Relaxed structures: LiAcPH

In LiAcPH, every Li atom was replaced by Na, K or Ag. Each began in the structure of LiAcPH, and the atoms and the lattice relaxed within its symmetry.

LiAcPH (P4/nmm), relaxed in PBEsol (our DFT code):
{"group": "P4/nmm", "origin": 2, "cell": {"a": 4.131, "c": 8.289}, "sites": [["Ac", "2c", 0.25, 0.25, 0.6766], ["H", "2b", 0.25, 0.75, 0.5], ["Li", "2a", 0.25, 0.75, 0], ["P", "2c", 0.25, 0.25, 0.1831]]}

LiAcPH (P4/nmm), relaxed in r2SCAN (our DFT code):
{"group": "P4/nmm", "origin": 2, "cell": {"a": 4.141, "c": 8.647}, "sites": [["Ac", "2c", 0.25, 0.25, 0.6792], ["H", "2b", 0.25, 0.75, 0.5], ["Li", "2a", 0.25, 0.75, 0], ["P", "2c", 0.25, 0.25, 0.179]]}

LiAcPH (P4/nmm), relaxed in mBEEF (VASP):
{"group": "P4/nmm", "origin": 2, "cell": {"a": 4.079, "c": 8.708}, "sites": [["Ac", "2c", 0.25, 0.25, 0.6829], ["H", "2b", 0.25, 0.75, 0.5], ["Li", "2a", 0.25, 0.75, 0], ["P", "2c", 0.25, 0.25, 0.1753]]}

NaAcPH (P4/nmm), relaxed in PBEsol (our DFT code):
{"group": "P4/nmm", "origin": 2, "cell": {"a": 4.252, "c": 8.877}, "sites": [["Ac", "2c", 0.25, 0.25, 0.6493], ["H", "2b", 0.25, 0.75, 0.5], ["Na", "2a", 0.25, 0.75, 0], ["P", "2c", 0.25, 0.25, 0.2272]]}

NaAcPH (P4/nmm), relaxed in r2SCAN (our DFT code):
{"group": "P4/nmm", "origin": 2, "cell": {"a": 4.234, "c": 9.346}, "sites": [["Ac", "2c", 0.25, 0.25, 0.6577], ["H", "2b", 0.25, 0.75, 0.5], ["Na", "2a", 0.25, 0.75, 0], ["P", "2c", 0.25, 0.25, 0.2152]]}

NaAcPH (P4/nmm), relaxed in mBEEF (VASP):
{"group": "P4/nmm", "origin": 2, "cell": {"a": 4.187, "c": 9.471}, "sites": [["Ac", "2c", 0.25, 0.25, 0.6618], ["H", "2b", 0.25, 0.75, 0.5], ["Na", "2a", 0.25, 0.75, 0], ["P", "2c", 0.25, 0.25, 0.2114]]}

KAcPH (P4/nmm), relaxed in PBEsol (our DFT code):
{"group": "P4/nmm", "origin": 2, "cell": {"a": 4.425, "c": 9.133}, "sites": [["Ac", "2c", 0.25, 0.25, 0.6217], ["H", "2b", 0.25, 0.75, 0.5], ["K", "2a", 0.25, 0.75, 0], ["P", "2c", 0.25, 0.25, 0.2586]]}

KAcPH (P4/nmm), relaxed in r2SCAN (our DFT code):
{"group": "P4/nmm", "origin": 2, "cell": {"a": 4.424, "c": 9.505}, "sites": [["Ac", "2c", 0.25, 0.25, 0.6274], ["H", "2b", 0.25, 0.75, 0.5], ["K", "2a", 0.25, 0.75, 0], ["P", "2c", 0.25, 0.25, 0.2516]]}

KAcPH (P4/nmm), relaxed in mBEEF (VASP):
{"group": "P4/nmm", "origin": 2, "cell": {"a": 4.436, "c": 9.38}, "sites": [["Ac", "2c", 0.25, 0.25, 0.6224], ["H", "2b", 0.25, 0.75, 0.5], ["K", "2a", 0.25, 0.75, 0], ["P", "2c", 0.25, 0.25, 0.2559]]}

AgAcPH (P4/nmm), relaxed in PBEsol (our DFT code):
{"group": "P4/nmm", "origin": 2, "cell": {"a": 4.185, "c": 8.272}, "sites": [["Ac", "2c", 0.25, 0.25, 0.6735], ["Ag", "2a", 0.25, 0.75, 0], ["H", "2b", 0.25, 0.75, 0.5], ["P", "2c", 0.25, 0.25, 0.199]]}

AgAcPH (P4/nmm), relaxed in mBEEF (VASP):
{"group": "P4/nmm", "origin": 2, "cell": {"a": 4.158, "c": 8.756}, "sites": [["Ac", "2c", 0.25, 0.25, 0.6782], ["Ag", "2a", 0.25, 0.75, 0], ["H", "2b", 0.25, 0.75, 0.5], ["P", "2c", 0.25, 0.25, 0.1964]]}
